Relaxed structures: RbMoRuAs2

A uniaxial stress strained RbMoRuAs2 along [110]. Positive strain is tensile. The atoms and the rest of the lattice relaxed, so that the only stress is the imposed one.

RbMoRuAs2 (I-4m2), +0.8% uniaxial strain along [110], relaxed in PBE (Quantum ESPRESSO):
{"group": "F222", "cell": {"a": 5.48, "b": 5.548, "c": 15.47}, "sites": [["As", "8g", 0, 0, 0.3554], ["Mo", "4d", 0.25, 0.25, 0.75], ["Rb", "4a", 0, 0, 0], ["Ru", "4c", 0.25, 0.25, 0.25]]}

RbMoRuAs2 (I-4m2), +1.6% uniaxial strain along [110], relaxed in PBE (Quantum ESPRESSO):
{"group": "F222", "cell": {"a": 5.46, "b": 5.592, "c": 15.443}, "sites": [["As", "8g", 0, 0, 0.3553], ["Mo", "4d", 0.25, 0.25, 0.75], ["Rb", "4a", 0, 0, 0], ["Ru", "4c", 0.25, 0.25, 0.25]]}

RbMoRuAs2 (I-4m2), +2.4% uniaxial strain along [110], relaxed in PBE (Quantum ESPRESSO):
{"group": "F222", "cell": {"a": 5.446, "b": 5.636, "c": 15.403}, "sites": [["As", "8g", 0, 0, 0.3552], ["Mo", "4d", 0.25, 0.25, 0.75], ["Rb", "4a", 0, 0, 0], ["Ru", "4c", 0.25, 0.25, 0.25]]}

RbMoRuAs2 (I-4m2), +2.4% uniaxial strain along [110], other dimensions held, relaxed in PBE (Quantum ESPRESSO):
{"group": "F222", "cell": {"a": 5.504, "b": 5.636, "c": 15.499}, "sites": [["As", "8g", 0, 0, 0.3539], ["Mo", "4d", 0.25, 0.25, 0.75], ["Rb", "4a", 0, 0, 0], ["Ru", "4c", 0.25, 0.25, 0.25]]}
